Orthorhombic Hf3TiIr4 from first principles

Hf3TiIr4 was built from TiIr (Cmmm) by replacing 75% of the Ti by Hf in an ordered pattern.

How was it computed?
The DFT code relaxed the cell in r2SCAN, with the DFT code's soft PAW datasets, plane waves to 500 eV, Gaussian smearing of 0.1 eV. A copy was also relaxed with PBEsol and the machine-learned potential PET-OMat-S.

Computing times, on virtual CPUs of a shared AMD EPYC server
Method | k-points | One run
r2SCAN | 8×8×8 | 2.9 min on 1 CPU
PBEsol | 8×8×8 | 85 s on 1 CPU
PET-OMat-S | n/a | under 1 s on 1 CPU
One run is the wall time to compute the 8-atom cell from scratch, at fixed geometry with those k-points, plus any analysis of its bands, orbitals and charges, which differs between methods.

The density of states is a broadened average over interpolated bands, and can be 20% or more from the value at the Fermi level itself.

Where are the atoms?
{"space_group": "Imm2 (No. 44)", "abc_angstrom": [6.052, 7.026, 6.304], "angles": [90, 90, 90], "sites": [["Hf", "2a", 0, 0, 0.2385], ["Hf", "2b", 0.5, 0, 0.2233], ["Hf", "2a", 0, 0, 0.7697], ["Ti", "2b", 0, 0.5, 0.2581], ["Ir", "8e", 0.2474, 0.2803, 0.0026]]}

What is known of its stability?
At 0 K, r2SCAN finds no imaginary vibration at the zone centre. Its r2SCAN energy of mixing from TiIr and HfIr in the Cmmm structure is +21 meV/atom.

What does the calculation predict?
Property | Method and value
Formation energy (eV/atom) | r2SCAN gives −0.957, PBEsol gives −0.850, PET-OMat-S gives −0.894
Volume per atom (Å³) | r2SCAN gives 16.75, PBEsol gives 16.45, PET-OMat-S gives 17.00
Bulk modulus (GPa) | PBEsol gives 218, PET-OMat-S gives 192
Density of states within 0.4 eV of E_F (states/eV per atom) | r2SCAN gives 0.58, PBEsol gives 0.68
Shear modulus (GPa) | PBEsol gives 57, PET-OMat-S gives 46

It has no band gap in r2SCAN, and the states at the Fermi level are mainly Hf d, Ir d and Ti d.